PbZn2SSe2 (P3m1)

This crystal was modelled from SnGe2SSe2 (P3m1; itself made from GeSe by substitution) by replacing Sn by Pb, then replacing Ge by Zn.

Method
We optimised the atoms and lattice with plane-wave PBEsol in our DFT code, keeping the symmetry. We then ran the hybrid r2SCANh (VASP) on the result.

Computing times, on virtual CPUs of a shared AMD EPYC server
Method | k-points | One run
PBEsol (our DFT code) | 8×8×2 | 47 s on 1 CPU
mBEEF (VASP) | 8×8×2 | not given
r2SCAN (GPAW) | 8×8×2 | not given
r2SCANh (VASP) | 4×4×1 | not given
HSE06 (VASP) | 4×4×1 | not given
One run is the wall time to compute the 12-atom cell from scratch, at fixed geometry with those k-points, plus any analysis of its bands, orbitals and charges, which differs between methods.

A machine-learned potential finds that this structure, once disturbed, distorts and gains at least 145 meV per atom. Spin-orbit coupling is left out of the properties listed below, though the crystal holds Pb. The formation energy's elemental references include the S8 molecule. r2SCANh is a global hybrid on r2SCAN.

Structure
The crystal is trigonal (P3m1). Its primitive cell in extended XYZ format, in Å:
12
Lattice="3.8274 0 0 -1.9137 3.3146 0 0 0 19.3268" pbc="T T T"
S 1.914 1.105 11.293
S 0 0 13.988
Zn 0 0 0.112
Zn 0 2.21 3.129
Zn 0 0 10.025
Zn 0 2.21 12.814
Se 1.914 1.105 1.519
Se 0 0 4.438
Se 0 2.21 8.512
Se 0 2.21 17.944
Pb 1.914 1.105 6.551
Pb 1.914 1.105 15.974

Properties
Band gap (eV): PBEsol gives 0.00, r2SCANh gives 0.24
Formation energy (eV/atom): PBEsol gives −0.452
Volume per atom (Å³): PBEsol gives 20.43

It has no band gap in PBEsol. The machine-learned potential PET-OMat-S has no result, as it relaxes the crystal to another structure.